Relaxed structures: VMoO5

The amount of F in VMoO5 was varied, by putting it in place of one O atom (1-fold site) in cells of 28 and 14 atoms. In each cell the atoms and the lattice relaxed.

VMoO5 (P4/n), spin-polarized, relaxed in HSE06+D3 (VASP):
{"group": "P4/n", "origin": 2, "cell": {"a": 6.611, "c": 4.445}, "sites": [["Mo", "2a", 0.25, 0.75, 0], ["O", "2c", 0.25, 0.25, 0.3074], ["O", "8g", 0.0359, 0.7212, 0.2274], ["V", "2c", 0.25, 0.25, 0.6641]]}

VMoO5 (P4/n), spin-polarized, relaxed in rVV10 (our DFT code):
{"group": "P4/n", "origin": 2, "cell": {"a": 6.613, "c": 4.266}, "sites": [["Mo", "2a", 0.25, 0.75, 0], ["O", "2c", 0.25, 0.25, 0.2766], ["O", "8g", 0.0353, 0.6981, 0.2418], ["V", "2c", 0.25, 0.25, 0.656]]}

F substituting for O (1-fold site) in VMoO5 (P4/n), 5% F, spin-polarized, relaxed in HSE06+D3 (VASP):
{"group": "I4", "cell": {"a": 9.468, "c": 8.365}, "sites": [["F", "2a", 0, 0, 0.3915], ["Mo", "8c", 0.2462, 0.247, 0.2503], ["O", "2a", 0, 0, 0.8824], ["O", "4b", 0, 0.5, 0.1068], ["O", "8c", 0.1276, 0.1543, 0.1278], ["O", "8c", 0.1295, 0.6556, 0.3667], ["O", "8c", 0.1316, 0.6539, 0.8682], ["O", "8c", 0.1353, 0.1573, 0.6321], ["V", "2a", 0, 0, 0.0762], ["V", "2a", 0, 0, 0.6229], ["V", "4b", 0, 0.5, 0.4167]]}

F substituting for O (1-fold site) in VMoO5 (P4/n), 5% F, spin-polarized, relaxed in rVV10 (our DFT code):
{"group": "I4", "cell": {"a": 9.497, "c": 8.141}, "sites": [["F", "2a", 0, 0, 0.3868], ["Mo", "8c", 0.2462, 0.2472, 0.2504], ["O", "2a", 0, 0, 0.8662], ["O", "4b", 0, 0.5, 0.1176], ["O", "8c", 0.1172, 0.1639, 0.1219], ["O", "8c", 0.1178, 0.6649, 0.3721], ["O", "8c", 0.1196, 0.6635, 0.873], ["O", "8c", 0.1245, 0.1667, 0.6271], ["V", "2a", 0, 0, 0.0743], ["V", "2a", 0, 0, 0.6236], ["V", "4b", 0, 0.5, 0.4179]]}

F substituting for O (1-fold site) in VMoO5 (P4/n), 5% F, spin-polarized, relaxed in r2SCAN+D3(BJ) (our DFT code):
{"group": "I4", "cell": {"a": 9.402, "c": 7.914}, "sites": [["F", "2a", 0, 0, 0.3693], ["Mo", "8c", 0.2477, 0.2489, 0.2505], ["O", "2a", 0, 0, 0.8763], ["O", "4b", 0, 0.5, 0.1199], ["O", "8c", 0.1148, 0.1706, 0.1235], ["O", "8c", 0.1157, 0.6684, 0.3716], ["O", "8c", 0.1161, 0.6685, 0.8739], ["O", "8c", 0.1207, 0.1687, 0.6241], ["V", "2a", 0, 0, 0.0857], ["V", "2a", 0, 0, 0.6214], ["V", "4b", 0, 0.5, 0.4165]]}

F substituting for O (1-fold site) in VMoO5 (P4/n), 10% F, spin-polarized, relaxed in HSE06+D3 (VASP):
{"group": "P4", "cell": {"a": 6.758, "c": 4.098}, "sites": [["F", "1b", 0.5, 0.5, 0.7525], ["Mo", "2c", 0, 0.5, 0.9985], ["O", "1a", 0, 0, 0.283], ["O", "4d", 0.0215, 0.2846, 0.7647], ["O", "4d", 0.211, 0.5213, 0.2453], ["V", "1a", 0, 0, 0.6718], ["V", "1b", 0.5, 0.5, 0.2554]]}

F substituting for O (1-fold site) in VMoO5 (P4/n), 10% F, spin-polarized, relaxed in rVV10 (our DFT code):
{"group": "P4", "cell": {"a": 6.753, "c": 4.05}, "sites": [["F", "1b", 0.5, 0.5, 0.764], ["Mo", "2c", 0, 0.5, 0.9986], ["O", "1a", 0, 0, 0.2656], ["O", "4d", 0.0432, 0.2822, 0.7559], ["O", "4d", 0.2137, 0.5414, 0.2521], ["V", "1a", 0, 0, 0.6672], ["V", "1b", 0.5, 0.5, 0.2741]]}

F substituting for O (1-fold site) in VMoO5 (P4/n), 10% F, spin-polarized, relaxed in r2SCAN+D3(BJ) (our DFT code):
{"group": "P4", "cell": {"a": 6.66, "c": 4.043}, "sites": [["F", "1b", 0.5, 0.5, 0.7597], ["Mo", "2c", 0, 0.5, 0.9978], ["O", "1a", 0, 0, 0.2708], ["O", "4d", 0.0485, 0.2834, 0.7597], ["O", "4d", 0.2113, 0.5471, 0.2515], ["V", "1a", 0, 0, 0.6672], ["V", "1b", 0.5, 0.5, 0.2621]]}
